Relaxed structures: Hf2Zn3Ga

In Hf2Zn3Ga, one Zn atom in 18 (next to 2 Ga and 1 Zn) was replaced by Al, Sn or Au. All runs used one cell of 36 atoms, in which the atoms and the lattice relaxed.

Hf2Zn3Ga (Pmm2), relaxed in PBEsol:
{"group": "Pmm2", "cell": {"a": 3.124, "b": 4.248, "c": 7.344}, "sites": [["Ga", "1d", 0.5, 0.5, 0.8362], ["Hf", "1a", 0, 0, 0.001], ["Hf", "1b", 0, 0.5, 0.502], ["Zn", "1c", 0.5, 0, 0.3332], ["Zn", "1c", 0.5, 0, 0.6645], ["Zn", "1d", 0.5, 0.5, 0.1715]]}

Hf2Zn3Ga (Pmm2), relaxed in HSE06:
{"group": "Pmm2", "cell": {"a": 3.162, "b": 4.311, "c": 7.452}, "sites": [["Ga", "1d", 0.5, 0.5, 0.837], ["Hf", "1a", 0, 0, 0.9989], ["Hf", "1b", 0, 0.5, 0.504], ["Zn", "1c", 0.5, 0, 0.3326], ["Zn", "1c", 0.5, 0, 0.6641], ["Zn", "1d", 0.5, 0.5, 0.1719]]}

Al substituting for Zn (next to 2 Ga and 1 Zn) in Hf2Zn3Ga (Pmm2), 1 in 18, relaxed in r2SCAN:
{"group": "Amm2", "cell": {"a": 9.466, "b": 8.543, "c": 14.747}, "sites": [["Al", "2a", 0, 0, 0.1681], ["Ga", "4d", 0, 0.2472, 0.5808], ["Ga", "8f", 0.3354, 0.2498, 0.5818], ["Hf", "2b", 0.5, 0, 0.4987], ["Hf", "2b", 0.5, 0, 0.9997], ["Hf", "4c", 0.1668, 0, 0], ["Hf", "4c", 0.1672, 0, 0.5001], ["Hf", "4e", 0.5, 0.2486, 0.2494], ["Hf", "8f", 0.1671, 0.2493, 0.7485], ["Zn", "2a", 0, 0, 0.3352], ["Zn", "2a", 0, 0, 0.6682], ["Zn", "2a", 0, 0, 0.8337], ["Zn", "4c", 0.3318, 0, 0.1677], ["Zn", "4c", 0.3327, 0, 0.3335], ["Zn", "4c", 0.3342, 0, 0.8335], ["Zn", "4c", 0.3343, 0, 0.6678], ["Zn", "4d", 0, 0.2496, 0.9138], ["Zn", "8f", 0.3322, 0.2499, 0.9142]]}

Al substituting for Zn (next to 2 Ga and 1 Zn) in Hf2Zn3Ga (Pmm2), 1 in 18, relaxed in PBEsol:
{"group": "Amm2", "cell": {"a": 9.37, "b": 8.516, "c": 14.698}, "sites": [["Al", "2a", 0, 0, 0.1682], ["Ga", "4d", 0, 0.2469, 0.5808], ["Ga", "8f", 0.3351, 0.2499, 0.5819], ["Hf", "2b", 0.5, 0, 0.4987], ["Hf", "2b", 0.5, 0, 0.9995], ["Hf", "4c", 0.1668, 0, 0.9998], ["Hf", "4c", 0.1672, 0, 0.4999], ["Hf", "4e", 0.5, 0.249, 0.2494], ["Hf", "8f", 0.1672, 0.2492, 0.7487], ["Zn", "2a", 0, 0, 0.3352], ["Zn", "2a", 0, 0, 0.6681], ["Zn", "2a", 0, 0, 0.8336], ["Zn", "4c", 0.3321, 0, 0.1677], ["Zn", "4c", 0.3325, 0, 0.3334], ["Zn", "4c", 0.3338, 0, 0.8335], ["Zn", "4c", 0.3343, 0, 0.6677], ["Zn", "4d", 0, 0.2497, 0.9139], ["Zn", "8f", 0.3327, 0.25, 0.9143]]}

Al substituting for Zn (next to 2 Ga and 1 Zn) in Hf2Zn3Ga (Pmm2), 1 in 18, relaxed in HSE06:
{"group": "Amm2", "cell": {"a": 9.475, "b": 8.642, "c": 14.91}, "sites": [["Al", "2a", 0, 0, 0.1682], ["Ga", "4d", 0, 0.2475, 0.5806], ["Ga", "8f", 0.3354, 0.2497, 0.5815], ["Hf", "2b", 0.5, 0, 0], ["Hf", "2b", 0.5, 0, 0.4999], ["Hf", "4c", 0.1667, 0, 0.0018], ["Hf", "4c", 0.167, 0, 0.5009], ["Hf", "4e", 0.5, 0.2498, 0.2487], ["Hf", "8f", 0.1669, 0.249, 0.2473], ["Zn", "2a", 0, 0, 0.3353], ["Zn", "2a", 0, 0, 0.6684], ["Zn", "2a", 0, 0, 0.8338], ["Zn", "4c", 0.3328, 0, 0.8338], ["Zn", "4c", 0.333, 0, 0.668], ["Zn", "4c", 0.3332, 0, 0.3337], ["Zn", "4c", 0.3341, 0, 0.1678], ["Zn", "4d", 0, 0.2494, 0.9137], ["Zn", "8f", 0.3321, 0.2499, 0.9141]]}

Sn substituting for Zn (next to 2 Ga and 1 Zn) in Hf2Zn3Ga (Pmm2), 1 in 18, relaxed in r2SCAN:
{"group": "Amm2", "cell": {"a": 9.489, "b": 8.587, "c": 14.808}, "sites": [["Ga", "4d", 0, 0.2375, 0.5773], ["Ga", "8f", 0.3342, 0.2499, 0.0819], ["Hf", "2b", 0.5, 0, 0.0008], ["Hf", "2b", 0.5, 0, 0.4985], ["Hf", "4c", 0.1687, 0, 0.996], ["Hf", "4c", 0.1702, 0, 0.5004], ["Hf", "4e", 0.5, 0.2465, 0.2491], ["Hf", "8f", 0.1694, 0.2416, 0.7504], ["Sn", "2a", 0, 0, 0.1689], ["Zn", "2a", 0, 0, 0.342], ["Zn", "2a", 0, 0, 0.6691], ["Zn", "2a", 0, 0, 0.8336], ["Zn", "4c", 0.3288, 0, 0.3334], ["Zn", "4c", 0.3379, 0, 0.8336], ["Zn", "4c", 0.3389, 0, 0.1678], ["Zn", "4c", 0.3405, 0, 0.6676], ["Zn", "4d", 0, 0.2477, 0.9129], ["Zn", "8f", 0.337, 0.2499, 0.4141]]}

Sn substituting for Zn (next to 2 Ga and 1 Zn) in Hf2Zn3Ga (Pmm2), 1 in 18, relaxed in PBEsol:
{"group": "Amm2", "cell": {"a": 9.391, "b": 8.558, "c": 14.759}, "sites": [["Ga", "4d", 0, 0.2373, 0.5774], ["Ga", "8f", 0.3339, 0.2498, 0.082], ["Hf", "2b", 0.5, 0, 0.0005], ["Hf", "2b", 0.5, 0, 0.4985], ["Hf", "4c", 0.1685, 0, 0.9961], ["Hf", "4c", 0.1702, 0, 0.5001], ["Hf", "4e", 0.5, 0.2469, 0.2491], ["Hf", "8f", 0.1694, 0.242, 0.7505], ["Sn", "2a", 0, 0, 0.1688], ["Zn", "2a", 0, 0, 0.3419], ["Zn", "2a", 0, 0, 0.6692], ["Zn", "2a", 0, 0, 0.8335], ["Zn", "4c", 0.3287, 0, 0.3333], ["Zn", "4c", 0.3378, 0, 0.8335], ["Zn", "4c", 0.3389, 0, 0.1678], ["Zn", "4c", 0.3401, 0, 0.6675], ["Zn", "4d", 0, 0.2476, 0.913], ["Zn", "8f", 0.3368, 0.2498, 0.4142]]}

Sn substituting for Zn (next to 2 Ga and 1 Zn) in Hf2Zn3Ga (Pmm2), 1 in 18, relaxed in HSE06:
{"group": "Amm2", "cell": {"a": 9.49, "b": 8.686, "c": 14.968}, "sites": [["Ga", "4d", 0, 0.2381, 0.5773], ["Ga", "8f", 0.3341, 0.25, 0.5816], ["Hf", "2b", 0.5, 0, 0.0017], ["Hf", "2b", 0.5, 0, 0.4995], ["Hf", "4c", 0.1683, 0, 0.9975], ["Hf", "4c", 0.17, 0, 0.5013], ["Hf", "4e", 0.5, 0.2467, 0.2481], ["Hf", "8f", 0.169, 0.2427, 0.7493], ["Sn", "2a", 0, 0, 0.1689], ["Zn", "2a", 0, 0, 0.3418], ["Zn", "2a", 0, 0, 0.6692], ["Zn", "2a", 0, 0, 0.8338], ["Zn", "4c", 0.3292, 0, 0.3337], ["Zn", "4c", 0.3356, 0, 0.8338], ["Zn", "4c", 0.3391, 0, 0.1679], ["Zn", "4c", 0.3394, 0, 0.6678], ["Zn", "4d", 0, 0.2476, 0.9129], ["Zn", "8f", 0.3368, 0.25, 0.914]]}

Au substituting for Zn (next to 2 Ga and 1 Zn) in Hf2Zn3Ga (Pmm2), 1 in 18, relaxed in r2SCAN:
{"group": "Amm2", "cell": {"a": 9.441, "b": 8.56, "c": 14.823}, "sites": [["Au", "2a", 0, 0, 0.167], ["Ga", "4d", 0, 0.2453, 0.5801], ["Ga", "8f", 0.3316, 0.2497, 0.5816], ["Hf", "2b", 0.5, 0, 0.0038], ["Hf", "2b", 0.5, 0, 0.4999], ["Hf", "4c", 0.1669, 0, 0.9957], ["Hf", "4c", 0.1679, 0, 0.5], ["Hf", "4e", 0.5, 0.2438, 0.2466], ["Hf", "8f", 0.1665, 0.2441, 0.7508], ["Zn", "2a", 0, 0, 0.3371], ["Zn", "2a", 0, 0, 0.6681], ["Zn", "2a", 0, 0, 0.8334], ["Zn", "4c", 0.3234, 0, 0.168], ["Zn", "4c", 0.334, 0, 0.3337], ["Zn", "4c", 0.338, 0, 0.6681], ["Zn", "4c", 0.3385, 0, 0.8334], ["Zn", "4d", 0, 0.2496, 0.9142], ["Zn", "8f", 0.3372, 0.2499, 0.914]]}

Au substituting for Zn (next to 2 Ga and 1 Zn) in Hf2Zn3Ga (Pmm2), 1 in 18, relaxed in PBEsol:
{"group": "Amm2", "cell": {"a": 9.337, "b": 8.534, "c": 14.774}, "sites": [["Au", "2a", 0, 0, 0.1669], ["Ga", "4d", 0, 0.2453, 0.5801], ["Ga", "8f", 0.3318, 0.2496, 0.5818], ["Hf", "2b", 0.5, 0, 0.0045], ["Hf", "2b", 0.5, 0, 0.4995], ["Hf", "4c", 0.1669, 0, 0.9952], ["Hf", "4c", 0.1681, 0, 0.4999], ["Hf", "4e", 0.5, 0.2423, 0.2464], ["Hf", "8f", 0.1665, 0.2436, 0.751], ["Zn", "2a", 0, 0, 0.3371], ["Zn", "2a", 0, 0, 0.668], ["Zn", "2a", 0, 0, 0.8333], ["Zn", "4c", 0.3188, 0, 0.1679], ["Zn", "4c", 0.3343, 0, 0.3337], ["Zn", "4c", 0.3385, 0, 0.6681], ["Zn", "4c", 0.3403, 0, 0.8333], ["Zn", "4d", 0, 0.2496, 0.9143], ["Zn", "8f", 0.337, 0.2497, 0.914]]}

Au substituting for Zn (next to 2 Ga and 1 Zn) in Hf2Zn3Ga (Pmm2), 1 in 18, relaxed in HSE06:
{"group": "Amm2", "cell": {"a": 9.462, "b": 8.652, "c": 14.978}, "sites": [["Au", "2a", 0, 0, 0.1669], ["Ga", "4d", 0, 0.2461, 0.5801], ["Ga", "8f", 0.3321, 0.2496, 0.5814], ["Hf", "2b", 0.5, 0, 0.0044], ["Hf", "2b", 0.5, 0, 0.5008], ["Hf", "4c", 0.1668, 0, 0.9971], ["Hf", "4c", 0.1678, 0, 0.5012], ["Hf", "4e", 0.5, 0.2443, 0.2459], ["Hf", "8f", 0.1663, 0.2446, 0.7495], ["Zn", "2a", 0, 0, 0.3367], ["Zn", "2a", 0, 0, 0.6682], ["Zn", "2a", 0, 0, 0.8337], ["Zn", "4c", 0.324, 0, 0.1682], ["Zn", "4c", 0.3346, 0, 0.334], ["Zn", "4c", 0.3365, 0, 0.8336], ["Zn", "4c", 0.3375, 0, 0.6683], ["Zn", "4d", 0, 0.2497, 0.9141], ["Zn", "8f", 0.3363, 0.2499, 0.9139]]}
